Tetragonal HfTaW2Ge2 from first principles

HfTaW2Ge2 was built from HfTaV2Ge2 (P4mm) by replacing V by W.

The geometry is from r2SCAN (our DFT code, 500 eV cutoff) under symmetry constraints. Values from the hybrid HSE06 (our DFT code), PBEsol (our DFT code) and the machine-learned potential PET-OMAD-S follow a separate relaxation.

Computing times, on virtual CPUs of a shared AMD EPYC server
Method | k-points | One run
r2SCAN (our DFT code) | 10×10×5 | 69 s on 1 CPU
r2SCAN (VASP) | 10×10×5 | not given
PBEsol (our DFT code) | 10×10×5 | 41 s on 1 CPU
LAK (VASP) | 10×10×5 | not given
MS-B86bl (VASP) | 10×10×5 | not given
HSE06 (our DFT code) | 8×8×4 | 60 s on 4 CPUs
PET-OMAD-S | n/a | under 1 s on 1 CPU
One run is the wall time to compute the 6-atom cell from scratch, at fixed geometry with those k-points, plus any analysis of its bands, orbitals and charges, which differs between methods.

A machine-learned potential finds that this structure, once disturbed, distorts and gains at least 28 meV per atom. HSE06 tends to make a metal's bands too wide and its moments too large, so a GGA is often nearer to measurement. The density of states is a broadened average over interpolated bands, and can be 20% or more from the value at the Fermi level itself.

The crystal is tetragonal (P4mm). Its primitive cell in POSCAR format:
HfTaW2Ge2
1.0
3.761 0 0
0 3.761 0
0 0 7.1272
W Ge Hf Ta
2 2 1 1
Direct
0.5 0 0.632
0 0.5 0.632
0 0 0.3596
0.5 0.5 0.9082
0 0 0.9855
0.5 0.5 0.285

Formation energy (eV/atom): r2SCAN gives −0.197, HSE06 gives −0.225, PBEsol gives −0.229, PET-OMAD-S gives −0.266
Volume per atom (Å³): r2SCAN gives 16.80, HSE06 gives 16.76, PBEsol gives 16.56, PET-OMAD-S gives 16.57
Density of states at E_F (states/eV per atom): r2SCAN gives 0.66, HSE06 gives 0.50, PBEsol gives 0.67
Highest phonon at Γ (cm⁻¹): HSE06 gives 264, PBEsol gives 255, PET-OMAD-S gives 249

It has no band gap in r2SCAN, and the states at the Fermi level are mainly W d and Ta d. It has none in HSE06 either.

At 0 K, r2SCAN finds it unstable against strain.